Relaxed structures: Cd2Zn2S3Se

One point defect at a time was put into Cd2Zn2S3Se: Cd-on-Zn antisite (next to 4 S); Xe interstitial. The perfect cell has 32 atoms. Its lattice was held, and the atoms relaxed.

Cd2Zn2S3Se (P3m1), relaxed in r2SCAN (VASP):
{"group": "P3m1", "cell": {"a": 4.022, "c": 13.278}, "sites": [["Cd", "1a", 0, 0, 0.5046], ["Cd", "1a", 0, 0, 0.9956], ["S", "1a", 0, 0, 0.6958], ["S", "1b", "1/3", "2/3", 0.4318], ["S", "1c", "2/3", "1/3", 0.9229], ["Se", "1a", 0, 0, 0.1945], ["Zn", "1b", "1/3", "2/3", 0.257], ["Zn", "1c", "2/3", "1/3", 0.7478]]}

A neutral Cd-on-Zn antisite (next to 4 S) in Cd2Zn2S3Se (P3m1), 32-atom cell, relaxed in r2SCAN (VASP):
{"group": "P3m1", "cell": {"a": 8.043, "c": 13.278}, "sites": [["Cd", "1a", 0, 0, 0.7461], ["Cd", "1c", "2/3", "1/3", 0.5066], ["Cd", "1c", "2/3", "1/3", 0.9954], ["Cd", "3d", 0.1679, 0.3357, 0.5014], ["Cd", "3d", 0.1689, 0.3377, 0.998], ["S", "1a", 0, 0, 0.9352], ["S", "1b", "1/3", "2/3", 0.4284], ["S", "1c", "2/3", "1/3", 0.6974], ["S", "3d", 0.1756, 0.3512, 0.6915], ["S", "3d", 0.3346, 0.1673, 0.4321], ["S", "3d", 0.5, 0, 0.9229], ["Se", "1c", "2/3", "1/3", 0.1943], ["Se", "3d", 0.1666, 0.3332, 0.196], ["Zn", "1b", "1/3", "2/3", 0.2549], ["Zn", "3d", 0.0012, 0.5006, 0.7479], ["Zn", "3d", 0.3343, 0.1671, 0.2574]]}

A neutral Cd-on-Zn antisite (next to 4 S) in Cd2Zn2S3Se (P3m1), 32-atom cell, relaxed in PBEsol (VASP):
{"group": "P3m1", "cell": {"a": 7.988, "c": 13.177}, "sites": [["Cd", "1a", 0, 0, 0.7467], ["Cd", "1c", "2/3", "1/3", 0.5066], ["Cd", "1c", "2/3", "1/3", 0.995], ["Cd", "3d", 0.1674, 0.3349, 0.5016], ["Cd", "3d", 0.1691, 0.3382, 0.9979], ["S", "1a", 0, 0, 0.9357], ["S", "1b", "1/3", "2/3", 0.4299], ["S", "1c", "2/3", "1/3", 0.6973], ["S", "3d", 0, 0.5, 0.9229], ["S", "3d", 0.1752, 0.3505, 0.6916], ["S", "3d", 0.3347, 0.1674, 0.4323], ["Se", "1c", "2/3", "1/3", 0.1937], ["Se", "3d", 0.1668, 0.3336, 0.1959], ["Zn", "1b", "1/3", "2/3", 0.2561], ["Zn", "3d", 0.0009, 0.5005, 0.7472], ["Zn", "3d", 0.3343, 0.1671, 0.2569]]}

A neutral Xe interstitial in Cd2Zn2S3Se (P3m1), 32-atom cell, relaxed in r2SCAN (VASP):
33
Lattice="8.0433 0 0 -4.0217 6.9657 0 0 0 13.2776" pbc="T T T"
Cd 4.136 0.009 0.038
Xe -3.042 6.702 1.087
Se 1.958 3.402 2.628
Se 5.976 3.526 2.668
Se -0.023 6.881 2.724
Zn 4.017 2.259 3.431
Zn -0.1 2.403 3.606
Zn 1.864 5.65 3.631
Se 7.851 0.016 3.817
Zn -2.048 5.761 3.823
S 4.044 2.276 5.757
S -0.104 2.512 5.936
S 1.803 5.602 5.958
S -2.055 5.828 6.116
Cd 7.814 0.066 6.52
Cd 4.016 0.017 6.796
Cd 2.046 3.308 6.754
Cd 5.913 3.502 6.867
S 8.004 0.03 9.151
S 1.914 3.533 9.22
S 5.991 3.482 9.349
S 0.03 6.942 9.287
Zn 2.147 1.269 9.703
Zn 3.935 4.547 9.812
Zn 5.909 1.224 9.994
Zn -0.064 4.652 9.99
Cd 0.25 0.129 11.695
S 2.43 1.421 11.981
S 3.947 4.581 12.093
S 6.115 1.201 12.314
S -0.065 4.679 12.309
Cd 1.948 3.542 13.263
Cd 5.943 3.532 13.259

A neutral Xe interstitial in Cd2Zn2S3Se (P3m1), 32-atom cell, relaxed in PBEsol (VASP):
33
Lattice="7.9876 0 0 -3.9938 6.9175 0 0 0 13.1768" pbc="T T T"
Cd 0.118 6.899 0.039
Xe -2.987 6.668 1.092
Se 1.957 3.382 2.595
Se 5.926 3.519 2.632
Se -0.011 6.828 2.704
Zn 3.995 2.245 3.407
Zn -0.099 2.409 3.542
Zn 1.878 5.613 3.592
Se 7.821 0.033 3.798
Zn -2.012 5.725 3.807
S 3.999 2.232 5.721
S -0.113 2.533 5.867
S 1.83 5.571 5.912
S -2.058 5.782 6.091
Cd 7.769 0.113 6.479
Cd 2.028 3.288 6.711
Cd 0 6.897 6.746
Cd 5.843 3.463 6.818
S 7.929 0.012 9.082
S 1.888 3.487 9.159
S 0.013 6.869 9.219
S 5.932 3.433 9.281
Zn 2.101 1.226 9.621
Zn 3.898 4.516 9.74
Zn 5.859 1.183 9.921
Zn -0.08 4.597 9.897
Cd 0.267 0.183 11.622
S 2.461 1.43 11.891
S 3.912 4.598 12.013
S 6.067 1.192 12.233
S -0.075 4.628 12.21
Cd 5.878 3.514 13.144
Cd 1.938 3.526 13.155
